Relaxed structures: PtAuNi2Si2

Biaxial strain was applied to PtAuNi2Si2 in the (0001) plane. Positive strain is tensile. Indices refer to the conventional cell of the ordered crystal (P3m1). The atoms and the rest of the lattice relaxed, so that the only stress is the imposed one.

PtAuNi2Si2 (P3m1), -0.5% biaxial strain in the (0001) plane, relaxed in LDA (VASP):
{"group": "P3m1", "cell": {"a": 3.816, "c": 6.387}, "sites": [["Au", "1b", "1/3", "2/3", 0.2989], ["Ni", "1a", 0, 0, 0.0055], ["Ni", "1c", "2/3", "1/3", 0.7839], ["Pt", "1a", 0, 0, 0.563], ["Si", "1b", "1/3", "2/3", 0.7246], ["Si", "1c", "2/3", "1/3", 0.1241]]}

PtAuNi2Si2 (P3m1), -1% biaxial strain in the (0001) plane, relaxed in LDA (VASP):
{"group": "P3m1", "cell": {"a": 3.797, "c": 6.438}, "sites": [["Au", "1b", "1/3", "2/3", 0.2996], ["Ni", "1a", 0, 0, 0.0039], ["Ni", "1c", "2/3", "1/3", 0.7853], ["Pt", "1a", 0, 0, 0.5626], ["Si", "1b", "1/3", "2/3", 0.7253], ["Si", "1c", "2/3", "1/3", 0.1234]]}

PtAuNi2Si2 (P3m1), -1.5% biaxial strain in the (0001) plane, relaxed in LDA (VASP):
{"group": "P3m1", "cell": {"a": 3.778, "c": 6.491}, "sites": [["Au", "1b", "1/3", "2/3", 0.3002], ["Ni", "1a", 0, 0, 0.0024], ["Ni", "1c", "2/3", "1/3", 0.7868], ["Pt", "1a", 0, 0, 0.5622], ["Si", "1b", "1/3", "2/3", 0.7258], ["Si", "1c", "2/3", "1/3", 0.1227]]}

PtAuNi2Si2 (P3m1), -1.5% biaxial strain in the (0001) plane, relaxed in r2SCAN (VASP):
{"group": "P3m1", "cell": {"a": 3.803, "c": 6.651}, "sites": [["Au", "1b", "1/3", "2/3", 0.3005], ["Ni", "1a", 0, 0, 0.0057], ["Ni", "1c", "2/3", "1/3", 0.7903], ["Pt", "1a", 0, 0, 0.565], ["Si", "1b", "1/3", "2/3", 0.718], ["Si", "1c", "2/3", "1/3", 0.1206]]}

PtAuNi2Si2 (P3m1), -1.5% biaxial strain in the (0001) plane, other dimensions held, relaxed in LDA (VASP):
{"group": "P3m1", "cell": {"a": 3.778, "c": 6.34}, "sites": [["Au", "1b", "1/3", "2/3", 0.2986], ["Ni", "1a", 0, 0, 0.0033], ["Ni", "1c", "2/3", "1/3", 0.7835], ["Pt", "1a", 0, 0, 0.5605], ["Si", "1b", "1/3", "2/3", 0.7294], ["Si", "1c", "2/3", "1/3", 0.1247]]}
